Relaxed structures: In2Si5

In In2Si5, every Si atom was replaced by Zn, Ga, Sb or Pb. Each began in the structure of In2Si5, and the atoms and the lattice relaxed within its symmetry.

In2Si5 (R-3m), unstable to distortion according to a learned potential, relaxed in PBEsol (VASP):
{"group": "R-3m", "cell": {"a": 4.267, "c": 25.321}, "sites": [["In", "6c", 0, 0, 0.1288], ["Si", "3a", 0, 0, 0], ["Si", "6c", 0, 0, 0.2893], ["Si", "6c", 0, 0, 0.3897]]}

In2Si5 (R-3m), unstable to distortion according to a learned potential, relaxed in r2SCAN (VASP):
{"group": "R-3m", "cell": {"a": 4.239, "c": 26.337}, "sites": [["In", "6c", 0, 0, 0.128], ["Si", "3a", 0, 0, 0], ["Si", "6c", 0, 0, 0.2898], ["Si", "6c", 0, 0, 0.3865]]}

In2Si5 (R-3m), unstable to distortion according to a learned potential, relaxed in LDA (SIESTA):
{"group": "R-3m", "cell": {"a": 4.254, "c": 24.97}, "sites": [["In", "6c", 0, 0, 0.1298], ["Si", "3a", 0, 0, 0], ["Si", "6c", 0, 0, 0.2901], ["Si", "6c", 0, 0, 0.3918]]}

In2Pb5 (R-3m), relaxed in r2SCAN (VASP):
{"group": "R-3m", "cell": {"a": 5.57, "c": 23.527}, "sites": [["In", "6c", 0, 0, 0.1416], ["Pb", "3a", 0, 0, 0], ["Pb", "6c", 0, 0, 0.2808], ["Pb", "6c", 0, 0, 0.4274]]}

In2Pb5 (R-3m), relaxed in LDA (SIESTA):
{"group": "R-3m", "cell": {"a": 5.466, "c": 23.189}, "sites": [["In", "6c", 0, 0, 0.1425], ["Pb", "3a", 0, 0, 0], ["Pb", "6c", 0, 0, 0.2818], ["Pb", "6c", 0, 0, 0.4281]]}

In2Zn5 (R-3m), held on the lattice of In2Si5, relaxed in PBEsol (VASP):
{"group": "R-3m", "cell": {"a": 4.267, "c": 25.319}, "sites": [["In", "6c", 0, 0, 0.1268], ["Zn", "3a", 0, 0, 0], ["Zn", "6c", 0, 0, 0.2907], ["Zn", "6c", 0, 0, 0.4001]]}
